ZrSnSe2S2 (P-4)

ZrSnSe2S2 was modelled from ZrSnSe4 (I-4; itself made from SnS2 by substitution) by making a 2 + 2 superlattice of Se and S (001) planes.

The geometry is from PBEsol (VASP, 450 eV cutoff) under symmetry constraints. Single-point runs followed with the hybrid HSE06@PBE (GPAW). Values from the machine-learned potential PET-OMat-S follow a separate relaxation.

Computing times, on virtual CPUs of a shared Intel Xeon server
Method | k-points | One run
PBEsol (VASP) | 4×4×2 | not given
HSE06@PBE (GPAW) | 2×2×1 | 71 s on 2 CPUs
PET-OMat-S | n/a | under 1 s on 1 CPU
One run is the wall time to compute the 12-atom cell from scratch, at fixed geometry with those k-points, plus any analysis of its bands, orbitals and charges, which differs between methods.

The formation energy's elemental references include the S8 molecule.

The crystal is tetragonal, P-4 (No. 81), with a = 5.733 Å, c = 10.672 Å. Its sites are S 4h (0.253, 0.244, 0.3761); Se 4h (0.744, 0.224, 0.1335); Zr 2g (0, 1/2, 0.2592); Sn 1b (0, 0, 1/2), 1c (1/2, 1/2, 0). Zr has 2 S at 2.41 and 2 Se at 2.54 Å.

At 0 K, PBEsol finds no imaginary vibration at the zone centre.

Property | PBEsol | HSE06@PBE | PET-OMat-S
Band gap (eV) | 0.98 | 1.98 | n/a
Formation energy (eV/atom) | −0.650 | n/a | −0.712
Volume per atom (Å³) | 29.22 | n/a | 33.23
Bulk modulus (GPa) | 12 | n/a | 9
Harmonic-mean electron mass (m_e) | 0.667 | n/a | n/a
Harmonic-mean hole mass (m_e) | 1.05 | n/a | n/a
Shear modulus (GPa) | 6 | n/a | 5
Debye temperature from elasticity (K) | 132 | n/a | 126

In PBEsol the gap is indirect; the valence edge is mainly Se p; the conduction edge is mainly Zr d and Sn s.